Relaxed structures: Ti7WCu8

One point defect at a time was put into Ti7WCu8: Ti vacancy (site 2 of 5); Ti vacancy (site 5 of 5). The perfect cell has 32 atoms. Its lattice was held, and the atoms relaxed.

Ti7WCu8 (Amm2), relaxed in r2SCAN:
{"group": "Amm2", "cell": {"a": 3.129, "b": 6.15, "c": 23.336}, "sites": [["Cu", "2a", 0, 0, 0.0282], ["Cu", "2a", 0, 0, 0.2762], ["Cu", "2a", 0, 0, 0.5279], ["Cu", "2a", 0, 0, 0.7764], ["Cu", "4e", 0.5, 0.2424, 0.7219], ["Cu", "4e", 0.5, 0.2498, 0.4734], ["Ti", "2a", 0, 0, 0.1629], ["Ti", "2a", 0, 0, 0.4117], ["Ti", "2a", 0, 0, 0.9118], ["Ti", "4e", 0.5, 0.2492, 0.5892], ["Ti", "4e", 0.5, 0.2499, 0.8384], ["W", "2a", 0, 0, 0.659]]}

Ti7WCu8 (Amm2), relaxed in PBEsol:
{"group": "Amm2", "cell": {"a": 3.131, "b": 6.095, "c": 23.101}, "sites": [["Cu", "2b", 0.5, 0, 0.0284], ["Cu", "2b", 0.5, 0, 0.2765], ["Cu", "2b", 0.5, 0, 0.528], ["Cu", "2b", 0.5, 0, 0.7765], ["Cu", "4d", 0, 0.2434, 0.7218], ["Cu", "4d", 0, 0.2498, 0.4731], ["Ti", "2b", 0.5, 0, 0.1625], ["Ti", "2b", 0.5, 0, 0.4115], ["Ti", "2b", 0.5, 0, 0.9117], ["Ti", "4d", 0, 0.2484, 0.5896], ["Ti", "4d", 0, 0.2497, 0.8385], ["W", "2b", 0.5, 0, 0.6586]]}

A neutral Ti vacancy (site 2 of 5) in Ti7WCu8 (Amm2), 32-atom cell, relaxed in r2SCAN:
31
Lattice="0 6.1495 0 6.2584 0 0 -3.1292 3.0748 -11.6678" pbc="T T T"
Cu -1.451 3.089 -11.036
Cu 1.451 3.089 -11.036
Cu -1.62 6.131 -11.045
Cu 1.62 6.131 -11.045
Ti 3.129 4.549 -9.62
Ti 0 7.628 -9.564
Ti 3.129 7.756 -9.642
Ti 0 4.677 -9.534
W -1.75 6.174 -7.951
W 1.75 6.174 -7.951
Ti -1.524 3.051 -7.839
Ti 1.524 3.051 -7.839
Cu 0 4.764 -6.625
Cu 0 7.559 -6.502
Cu 3.129 4.487 -6.4
Cu 3.129 1.668 -6.317
Cu 1.533 6.033 -5.183
Cu 4.725 6.033 -5.183
Cu -1.298 3.264 -5.099
Cu 1.298 3.264 -5.099
Ti 0 1.459 -3.83
Ti 3.129 1.549 -3.759
Ti 3.129 4.574 -3.794
Ti 1.485 3.09 -2.12
Ti 4.774 3.09 -2.12
Ti 1.582 6.109 -2.091
Ti 4.676 6.109 -2.091
Cu 0 1.455 -0.659
Cu 3.129 1.616 -0.689
Cu 3.129 4.52 -0.654
Cu 0 4.683 -0.598

A neutral Ti vacancy (site 2 of 5) in Ti7WCu8 (Amm2), 32-atom cell, relaxed in PBEsol:
31
Lattice="0 6.0954 0 6.2629 0 0 -3.1314 3.0477 -11.5504" pbc="T T T"
Cu -1.45 3.063 -10.922
Cu 1.45 3.063 -10.922
Cu -1.62 6.074 -10.932
Cu 1.62 6.074 -10.932
Ti 3.131 4.508 -9.518
Ti 0 7.556 -9.462
Ti 3.131 7.684 -9.541
Ti 0 4.642 -9.432
W -1.745 6.12 -7.869
W 1.745 6.12 -7.869
Ti -1.526 3.025 -7.77
Ti 1.526 3.025 -7.77
Cu 0 4.72 -6.559
Cu 0 7.496 -6.435
Cu 3.131 1.654 -6.257
Cu 3.131 4.444 -6.338
Cu 1.537 5.979 -5.122
Cu 4.726 5.979 -5.122
Cu -1.301 3.236 -5.041
Cu 1.301 3.236 -5.041
Ti 0 1.443 -3.789
Ti 3.131 1.539 -3.715
Ti 3.131 4.534 -3.745
Ti 1.483 3.065 -2.104
Ti 4.78 3.065 -2.104
Ti 1.579 6.053 -2.081
Ti 4.684 6.053 -2.081
Cu 0 1.44 -0.658
Cu 3.131 1.601 -0.695
Cu 3.131 4.48 -0.657
Cu 0 4.645 -0.593

A neutral Ti vacancy (site 5 of 5) in Ti7WCu8 (Amm2), 32-atom cell, relaxed in r2SCAN:
31
Lattice="0 6.1495 0 6.2584 0 0 -3.1292 3.0748 -11.6678" pbc="T T T"
Cu -1.479 2.963 -10.927
Cu 1.479 2.963 -10.927
Cu -1.4 6.308 -10.923
Cu 1.4 6.308 -10.923
Ti 0 4.621 -9.636
Ti 3.129 4.642 -9.553
Ti 3.129 7.644 -9.586
Ti -1.517 2.993 -7.962
Ti 1.517 2.993 -7.962
W -1.428 6.194 -8.004
W 1.428 6.194 -8.004
Cu 3.129 4.676 -6.617
Cu 3.129 7.61 -6.552
Cu 0 4.566 -6.5
Cu 0 7.705 -6.409
Cu 1.566 6.124 -5.254
Cu 4.692 6.124 -5.254
Cu 1.632 3.088 -5.246
Cu 4.626 3.088 -5.246
Ti 0 1.547 -3.766
Ti 3.129 1.528 -3.772
Ti 0 4.599 -3.774
Ti 3.129 4.623 -3.762
Ti 1.569 3.076 -2.036
Ti 4.689 3.076 -2.036
Ti 1.546 6.157 -2.043
Ti 4.713 6.157 -2.043
Cu 3.129 4.661 -0.691
Cu 3.129 1.524 -0.597
Cu 0 4.587 -0.582
Cu 0 1.573 -0.522

A neutral Ti vacancy (site 5 of 5) in Ti7WCu8 (Amm2), 32-atom cell, relaxed in PBEsol:
31
Lattice="0 6.0954 0 6.2629 0 0 -3.1314 3.0477 -11.5504" pbc="T T T"
Cu -1.485 2.933 -10.816
Cu 1.485 2.933 -10.816
Cu -1.392 6.26 -10.803
Cu 1.392 6.26 -10.803
Ti 0 4.57 -9.538
Ti 3.131 4.605 -9.454
Ti 3.131 7.576 -9.483
Ti -1.521 2.965 -7.89
Ti 1.521 2.965 -7.89
W -1.42 6.138 -7.929
W 1.42 6.138 -7.929
Cu 3.131 4.64 -6.56
Cu 3.131 7.537 -6.491
Cu 0 4.511 -6.432
Cu 0 7.652 -6.341
Cu 1.645 3.063 -5.186
Cu 4.618 3.063 -5.186
Cu 1.565 6.068 -5.195
Cu 4.698 6.068 -5.195
Ti 0 1.536 -3.729
Ti 3.131 1.51 -3.73
Ti 0 4.556 -3.733
Ti 3.131 4.588 -3.715
Ti 1.569 3.047 -2.019
Ti 4.694 3.047 -2.019
Ti 1.54 6.106 -2.025
Ti 4.723 6.106 -2.025
Cu 3.131 4.623 -0.699
Cu 3.131 1.51 -0.597
Cu 0 4.539 -0.58
Cu 0 1.565 -0.518
